Computed properties of BaSrZnB2O6 (Cm)

BaSrZnB2O6 was built from Ba2CaB2O6 (C2/m) by replacing 50% of the Ba by Sr in an ordered pattern, then replacing Ca by Zn.

r2SCAN: meta-GGA DFT (our DFT code), gave the structure
HSE06: hybrid DFT (Quantum ESPRESSO), at the r2SCAN geometry
PBEsol: plane-wave DFT (our DFT code), relaxed for itself
MACE-MPA-0: machine-learned potential, relaxed for itself

Computing times, on virtual CPUs of a shared AMD EPYC server
Method | k-points | One run
r2SCAN (our DFT code) | 5×5×4 | 63 s on 1 CPU
PBEsol (our DFT code) | 5×5×4 | 44 s on 1 CPU
r2SCAN+D3(BJ) (our DFT code) | 5×5×4 | 27 s on 1 CPU
mTASK (VASP) | 5×5×4 | not given
HSE06 (Quantum ESPRESSO) | 3×3×3 | not given
HISS (our DFT code) | 3×3×3 | 62 s on 1 CPU
HSE06+BSE (VASP) | 5×5×4 | not given
MACE-MPA-0 | n/a | under 1 s on 1 CPU
One run is the wall time to compute the 11-atom cell from scratch, at fixed geometry with those k-points, plus any analysis of its bands, orbitals and charges, which differs between methods. The time of a method with +BSE in its name includes its semilocal bands and screening, but not the run whose gap it borrows.

The crystal is monoclinic (Cm). Its primitive cell in extended XYZ format, in Å:
11
Lattice="4.6963 -2.587 0.1464 4.6963 2.587 0.1464 -2.9977 0 5.3953" pbc="T T T"
B 3.436 0 1.363
B 2.993 0 4.308
O 2.142 0 0.909
O 4.344 0 4.569
O 4.103 -1.202 1.583
O 2.285 1.186 4.172
O 2.285 -1.186 4.172
O 4.103 1.202 1.583
Zn 6.353 0 5.687
Sr -0.125 0 3.803
Ba 6.451 0 1.981

Zn has 6 O at 2.06 to 2.37 Å.

Property | r2SCAN | HSE06 | PBEsol | MACE-MPA-0
Band gap (eV) | 4.47 | 5.53 | 3.74 | n/a
Formation energy (eV/atom) | −2.735 | n/a | −2.570 | −2.640
Volume per atom (Å³) | 12.12 | n/a | 11.93 | 12.91
Mean static permittivity | 13.5 | n/a | 14.6 | n/a
Bulk modulus (GPa) | n/a | n/a | 91 | 67
Harmonic-mean electron mass (m_e) | 0.492 | n/a | 0.494 | n/a
Harmonic-mean hole mass (m_e) | 1.28 | n/a | 1.22 | n/a
Mean electronic permittivity | 3.30 | n/a | 3.59 | n/a

In r2SCAN the gap is direct; the valence edge is mainly O p. Excitons were added by the Bethe-Salpeter equation (HSE06+BSE, in VASP), on PBEsol bands moved rigidly to the gap of HSE06. The equation's k-mesh and limited bands can put its refractive index 5% off, or 10% near the absorption edge. HSE06's gap is often 1 to 3 eV too narrow in a wide-gap crystal, and about 1 eV in a thin film, which puts the excitons too low by as much, and an index up to 15% too high. In HSE06+BSE, the mean refractive index at 589 nm is 1.92.

At 0 K, r2SCAN finds no imaginary vibration at the zone centre.